Relaxed structures: BaPdCdGa

A uniaxial stress strained BaPdCdGa along [0001]. Positive strain is tensile. Indices refer to the conventional cell of the ordered crystal (R3m). The atoms and the rest of the lattice relaxed, so that the only stress is the imposed one.

BaPdCdGa (R3m), relaxed in vdW-DF3-opt2 (Quantum ESPRESSO):
{"group": "R3m", "cell": {"a": 4.544, "c": 17.454}, "sites": [["Ba", "3a", 0, 0, 0.9997], ["Cd", "3a", 0, 0, 0.8022], ["Ga", "3a", 0, 0, 0.5368], ["Pd", "3a", 0, 0, 0.1987]]}

BaPdCdGa (R3m), relaxed in optB86b-vdW (VASP):
{"group": "R3m", "cell": {"a": 4.548, "c": 17.435}, "sites": [["Ba", "3a", 0, 0, 0.9996], ["Cd", "3a", 0, 0, 0.8026], ["Ga", "3a", 0, 0, 0.5359], ["Pd", "3a", 0, 0, 0.1992]]}

BaPdCdGa (R3m), -2% uniaxial strain along [0001], relaxed in r2SCAN (our DFT code):
{"group": "R3m", "cell": {"a": 4.576, "c": 17.373}, "sites": [["Ba", "3a", 0, 0, 0.9988], ["Cd", "3a", 0, 0, 0.1931], ["Ga", "3a", 0, 0, 0.4672], ["Pd", "3a", 0, 0, 0.8036]]}

BaPdCdGa (R3m), -2% uniaxial strain along [0001], relaxed in PBEsol (our DFT code):
{"group": "R3m", "cell": {"a": 4.535, "c": 17.027}, "sites": [["Ba", "3a", 0, 0, 0.0011], ["Cd", "3a", 0, 0, 0.8055], ["Ga", "3a", 0, 0, 0.5341], ["Pd", "3a", 0, 0, 0.1966]]}

BaPdCdGa (R3m), -2% uniaxial strain along [0001], relaxed in vdW-DF3-opt2 (Quantum ESPRESSO):
{"group": "R3m", "cell": {"a": 4.567, "c": 17.121}, "sites": [["Ba", "3a", 0, 0, 0.0002], ["Cd", "3a", 0, 0, 0.802], ["Ga", "3a", 0, 0, 0.5371], ["Pd", "3a", 0, 0, 0.1979]]}

BaPdCdGa (R3m), -2% uniaxial strain along [0001], relaxed in optB86b-vdW (VASP):
{"group": "R3m", "cell": {"a": 4.572, "c": 17.094}, "sites": [["Ba", "3a", 0, 0, 0.0003], ["Cd", "3a", 0, 0, 0.8024], ["Ga", "3a", 0, 0, 0.5365], ["Pd", "3a", 0, 0, 0.1981]]}

BaPdCdGa (R3m), -2% uniaxial strain along [0001], relaxed in r2SCAN+SOC (our DFT code):
{"group": "R3m", "cell": {"a": 4.574, "c": 17.37}, "sites": [["Ba", "3a", 0, 0, 0.0013], ["Cd", "3a", 0, 0, 0.8069], ["Ga", "3a", 0, 0, 0.5327], ["Pd", "3a", 0, 0, 0.1963]]}

BaPdCdGa (R3m), -2% uniaxial strain along [0001], relaxed in HSE06 (our DFT code):
{"group": "R3m", "cell": {"a": 4.616, "c": 17.275}, "sites": [["Ba", "3a", 0, 0, 0.0011], ["Cd", "3a", 0, 0, 0.8079], ["Ga", "3a", 0, 0, 0.5329], ["Pd", "3a", 0, 0, 0.1954]]}

BaPdCdGa (R3m), -1% uniaxial strain along [0001], relaxed in r2SCAN (our DFT code):
{"group": "R3m", "cell": {"a": 4.564, "c": 17.55}, "sites": [["Ba", "3a", 0, 0, 0.9991], ["Cd", "3a", 0, 0, 0.1931], ["Ga", "3a", 0, 0, 0.4672], ["Pd", "3a", 0, 0, 0.8032]]}

BaPdCdGa (R3m), -1% uniaxial strain along [0001], relaxed in PBEsol (our DFT code):
{"group": "R3m", "cell": {"a": 4.525, "c": 17.201}, "sites": [["Ba", "3a", 0, 0, 0.0007], ["Cd", "3a", 0, 0, 0.8056], ["Ga", "3a", 0, 0, 0.534], ["Pd", "3a", 0, 0, 0.1969]]}

BaPdCdGa (R3m), -1% uniaxial strain along [0001], relaxed in vdW-DF3-opt2 (Quantum ESPRESSO):
{"group": "R3m", "cell": {"a": 4.555, "c": 17.296}, "sites": [["Ba", "3a", 0, 0, 0.0001], ["Cd", "3a", 0, 0, 0.1979], ["Ga", "3a", 0, 0, 0.463], ["Pd", "3a", 0, 0, 0.8017]]}

BaPdCdGa (R3m), -1% uniaxial strain along [0001], relaxed in optB86b-vdW (VASP):
{"group": "R3m", "cell": {"a": 4.56, "c": 17.269}, "sites": [["Ba", "3a", 0, 0, 0], ["Cd", "3a", 0, 0, 0.1974], ["Ga", "3a", 0, 0, 0.4637], ["Pd", "3a", 0, 0, 0.8016]]}

BaPdCdGa (R3m), -1% uniaxial strain along [0001], relaxed in r2SCAN+SOC (our DFT code):
{"group": "R3m", "cell": {"a": 4.563, "c": 17.547}, "sites": [["Ba", "3a", 0, 0, 0.0009], ["Cd", "3a", 0, 0, 0.807], ["Ga", "3a", 0, 0, 0.5326], ["Pd", "3a", 0, 0, 0.1968]]}

BaPdCdGa (R3m), -1% uniaxial strain along [0001], relaxed in HSE06 (our DFT code):
{"group": "R3m", "cell": {"a": 4.608, "c": 17.452}, "sites": [["Ba", "3a", 0, 0, 0.0008], ["Cd", "3a", 0, 0, 0.8083], ["Ga", "3a", 0, 0, 0.5325], ["Pd", "3a", 0, 0, 0.1957]]}

BaPdCdGa (R3m), +1% uniaxial strain along [0001], relaxed in r2SCAN (our DFT code):
{"group": "R3m", "cell": {"a": 4.539, "c": 17.905}, "sites": [["Ba", "3a", 0, 0, 0], ["Cd", "3a", 0, 0, 0.1933], ["Ga", "3a", 0, 0, 0.4675], ["Pd", "3a", 0, 0, 0.8018]]}

BaPdCdGa (R3m), +1% uniaxial strain along [0001], relaxed in PBEsol (our DFT code):
{"group": "R3m", "cell": {"a": 4.502, "c": 17.548}, "sites": [["Ba", "3a", 0, 0, 0], ["Cd", "3a", 0, 0, 0.1944], ["Ga", "3a", 0, 0, 0.466], ["Pd", "3a", 0, 0, 0.8023]]}

BaPdCdGa (R3m), +1% uniaxial strain along [0001], relaxed in vdW-DF3-opt2 (Quantum ESPRESSO):
{"group": "R3m", "cell": {"a": 4.529, "c": 17.645}, "sites": [["Ba", "3a", 0, 0, 0.0008], ["Cd", "3a", 0, 0, 0.1979], ["Ga", "3a", 0, 0, 0.4638], ["Pd", "3a", 0, 0, 0.8002]]}

BaPdCdGa (R3m), +1% uniaxial strain along [0001], relaxed in optB86b-vdW (VASP):
{"group": "R3m", "cell": {"a": 4.534, "c": 17.617}, "sites": [["Ba", "3a", 0, 0, 0.9992], ["Cd", "3a", 0, 0, 0.8025], ["Ga", "3a", 0, 0, 0.5355], ["Pd", "3a", 0, 0, 0.2002]]}

BaPdCdGa (R3m), +1% uniaxial strain along [0001], relaxed in r2SCAN+SOC (our DFT code):
{"group": "R3m", "cell": {"a": 4.539, "c": 17.901}, "sites": [["Ba", "3a", 0, 0, 0], ["Cd", "3a", 0, 0, 0.1932], ["Ga", "3a", 0, 0, 0.4677], ["Pd", "3a", 0, 0, 0.8019]]}

BaPdCdGa (R3m), +1% uniaxial strain along [0001], relaxed in HSE06 (our DFT code):
{"group": "R3m", "cell": {"a": 4.591, "c": 17.804}, "sites": [["Ba", "3a", 0, 0, 0], ["Cd", "3a", 0, 0, 0.1911], ["Ga", "3a", 0, 0, 0.468], ["Pd", "3a", 0, 0, 0.8036]]}

BaPdCdGa (R3m), +2% uniaxial strain along [0001], relaxed in r2SCAN (our DFT code):
{"group": "R3m", "cell": {"a": 4.526, "c": 18.082}, "sites": [["Ba", "3a", 0, 0, 0.9995], ["Cd", "3a", 0, 0, 0.8064], ["Ga", "3a", 0, 0, 0.5323], ["Pd", "3a", 0, 0, 0.1992]]}

BaPdCdGa (R3m), +2% uniaxial strain along [0001], relaxed in PBEsol (our DFT code):
{"group": "R3m", "cell": {"a": 4.49, "c": 17.722}, "sites": [["Ba", "3a", 0, 0, 0.9995], ["Cd", "3a", 0, 0, 0.8055], ["Ga", "3a", 0, 0, 0.534], ["Pd", "3a", 0, 0, 0.1983]]}

BaPdCdGa (R3m), +2% uniaxial strain along [0001], relaxed in vdW-DF3-opt2 (Quantum ESPRESSO):
{"group": "R3m", "cell": {"a": 4.516, "c": 17.82}, "sites": [["Ba", "3a", 0, 0, 0.0011], ["Cd", "3a", 0, 0, 0.1981], ["Ga", "3a", 0, 0, 0.4642], ["Pd", "3a", 0, 0, 0.7993]]}

BaPdCdGa (R3m), +2% uniaxial strain along [0001], relaxed in optB86b-vdW (VASP):
{"group": "R3m", "cell": {"a": 4.521, "c": 17.792}, "sites": [["Ba", "3a", 0, 0, 0.9987], ["Cd", "3a", 0, 0, 0.8023], ["Ga", "3a", 0, 0, 0.5351], ["Pd", "3a", 0, 0, 0.2011]]}

BaPdCdGa (R3m), +2% uniaxial strain along [0001], relaxed in r2SCAN+SOC (our DFT code):
{"group": "R3m", "cell": {"a": 4.526, "c": 18.079}, "sites": [["Ba", "3a", 0, 0, 0.0004], ["Cd", "3a", 0, 0, 0.1935], ["Ga", "3a", 0, 0, 0.4678], ["Pd", "3a", 0, 0, 0.801]]}

BaPdCdGa (R3m), +2% uniaxial strain along [0001], relaxed in HSE06 (our DFT code):
{"group": "R3m", "cell": {"a": 4.582, "c": 17.98}, "sites": [["Ba", "3a", 0, 0, 0.9995], ["Cd", "3a", 0, 0, 0.809], ["Ga", "3a", 0, 0, 0.5319], ["Pd", "3a", 0, 0, 0.1969]]}

BaPdCdGa (R3m), +2% uniaxial strain along [0001], other dimensions held, relaxed in r2SCAN (our DFT code):
{"group": "R3m", "cell": {"a": 4.552, "c": 18.082}, "sites": [["Ba", "3a", 0, 0, 0.0004], ["Cd", "3a", 0, 0, 0.1929], ["Ga", "3a", 0, 0, 0.4675], ["Pd", "3a", 0, 0, 0.8019]]}

BaPdCdGa (R3m), +2% uniaxial strain along [0001], other dimensions held, relaxed in PBEsol (our DFT code):
{"group": "R3m", "cell": {"a": 4.514, "c": 17.722}, "sites": [["Ba", "3a", 0, 0, 0.0004], ["Cd", "3a", 0, 0, 0.1939], ["Ga", "3a", 0, 0, 0.466], ["Pd", "3a", 0, 0, 0.8024]]}

BaPdCdGa (R3m), +2% uniaxial strain along [0001], other dimensions held, relaxed in vdW-DF3-opt2 (Quantum ESPRESSO):
{"group": "R3m", "cell": {"a": 4.542, "c": 17.82}, "sites": [["Ba", "3a", 0, 0, 0.9989], ["Cd", "3a", 0, 0, 0.8027], ["Ga", "3a", 0, 0, 0.5362], ["Pd", "3a", 0, 0, 0.1996]]}

BaPdCdGa (R3m), +2% uniaxial strain along [0001], other dimensions held, relaxed in optB86b-vdW (VASP):
{"group": "R3m", "cell": {"a": 4.547, "c": 17.792}, "sites": [["Ba", "3a", 0, 0, 0.0012], ["Cd", "3a", 0, 0, 0.1971], ["Ga", "3a", 0, 0, 0.4645], ["Pd", "3a", 0, 0, 0.8]]}

BaPdCdGa (R3m), +2% uniaxial strain along [0001], other dimensions held, relaxed in r2SCAN+SOC (our DFT code):
{"group": "R3m", "cell": {"a": 4.551, "c": 18.079}, "sites": [["Ba", "3a", 0, 0, 0.9997], ["Cd", "3a", 0, 0, 0.8072], ["Ga", "3a", 0, 0, 0.5324], ["Pd", "3a", 0, 0, 0.198]]}

BaPdCdGa (R3m), +2% uniaxial strain along [0001], other dimensions held, relaxed in HSE06 (our DFT code):
{"group": "R3m", "cell": {"a": 4.599, "c": 17.98}, "sites": [["Ba", "3a", 0, 0, 0.0004], ["Cd", "3a", 0, 0, 0.1906], ["Ga", "3a", 0, 0, 0.4681], ["Pd", "3a", 0, 0, 0.8037]]}
